Relaxed structures: NiTe2

In NiTe2, every Ni atom was replaced by Fe, Co, Pd or Sb. Each began in the structure of NiTe2, and the atoms and the lattice relaxed within its symmetry.

SbTe2 (P-3m1), relaxed in rev-vdW-DF2 (VASP):
{"group": "P-3m1", "cell": {"a": 4.245, "c": 6.074}, "sites": [["Sb", "1a", 0, 0, 0], ["Te", "2d", "1/3", "2/3", 0.3072]]}

SbTe2 (P-3m1), held on the lattice of NiTe2, relaxed in rev-vdW-DF2 (VASP):
{"group": "P-3m1", "cell": {"a": 3.864, "c": 5.245}, "sites": [["Sb", "1a", 0, 0, 0], ["Te", "2d", "1/3", "2/3", 0.3229]]}
